Relaxed structures: Sc3Pd2

Films of Sc3Pd2 with (100) faces were cut to different thicknesses. Each has the bulk's composition, and bare surfaces. The in-plane lattice was held at the bulk's, and all atoms relaxed.

Sc3Pd2 (P4/mbm), relaxed in PBEsol (GPAW):
{"group": "P4/mbm", "cell": {"a": 7.272, "c": 3.637}, "sites": [["Pd", "4g", 0.1364, 0.3636, 0], ["Sc", "2a", 0, 0, 0], ["Sc", "4h", 0.1623, 0.6623, 0.5]]}

The (100) surface of Sc3Pd2 (P4/mbm), 3.6 Å film, relaxed in r2SCAN (VASP):
5
Lattice="7.3168 0 0 0 3.7142 0 0 0 15.3631" pbc="T T F"
Sc 4.595 1.857 6.507
Pd 2.479 0 6.977
Sc 0 0 7.682
Pd 4.838 0 8.386
Sc 2.722 1.857 8.856

The (100) surface of Sc3Pd2 (P4/mbm), 3.6 Å film, relaxed in PBEsol (GPAW):
5
Lattice="7.2712 0 0 0 3.6374 0 0 0 15.3631" pbc="T T F"
Sc 4.582 1.819 6.52
Pd 2.471 0 6.954
Sc 0 0 7.682
Pd 4.801 0 8.409
Sc 2.689 1.819 8.843

The (100) surface of Sc3Pd2 (P4/mbm), 7.3 Å film, relaxed in r2SCAN (VASP):
10
Lattice="7.3168 0 0 0 3.7142 0 0 0 18.9999" pbc="T T F"
Sc 4.591 1.857 6.583
Pd 2.619 0 6.809
Sc 0.113 0 7.672
Pd 4.784 0 8.524
Sc 2.527 1.857 8.97
Sc 6.185 1.857 10.03
Pd 1.125 0 10.475
Sc 3.772 0 11.328
Pd 6.278 0 12.191
Sc 0.933 1.857 12.416

The (100) surface of Sc3Pd2 (P4/mbm), 7.3 Å film, relaxed in PBEsol (GPAW):
10
Lattice="7.2712 0 0 0 3.6374 0 0 0 18.9999" pbc="T T F"
Sc 4.589 1.819 6.589
Pd 2.597 0 6.819
Sc 0.106 0 7.691
Pd 4.733 0 8.542
Sc 2.518 1.819 8.959
Sc 6.154 1.819 10.04
Pd 1.097 0 10.458
Sc 3.741 0 11.308
Pd 6.233 0 12.181
Sc 0.953 1.819 12.411

The (100) surface of Sc3Pd2 (P4/mbm), 10.9 Å film, relaxed in r2SCAN (VASP):
15
Lattice="7.3168 0 0 0 3.7142 0 0 0 22.6367" pbc="T T F"
Sc 4.552 1.857 6.629
Pd 2.56 0 6.799
Sc 0 0 7.587
Pd 4.693 0 8.578
Sc 2.367 1.857 8.906
Sc 6.161 1.857 10.042
Pd 0.987 0 10.349
Sc 3.658 0 11.318
Pd 6.33 0 12.288
Sc 1.156 1.857 12.595
Sc 4.95 1.857 13.731
Pd 2.624 0 14.058
Sc 0 0 15.049
Pd 4.757 0 15.837
Sc 2.765 1.857 16.008

The (100) surface of Sc3Pd2 (P4/mbm), 10.9 Å film, relaxed in PBEsol (GPAW):
15
Lattice="7.2712 0 0 0 3.6374 0 0 0 22.6367" pbc="T T F"
Sc 4.548 1.819 6.639
Pd 2.543 0 6.817
Sc 7.269 0 7.621
Pd 4.649 0 8.597
Sc 2.366 1.819 8.911
Sc 6.131 1.819 10.057
Pd 0.984 0 10.357
Sc 3.636 0 11.318
Pd 6.288 0 12.28
Sc 1.14 1.819 12.58
Sc 4.905 1.819 13.726
Pd 2.623 0 14.039
Sc 0.002 0 15.016
Pd 4.729 0 15.819
Sc 2.723 1.819 15.997
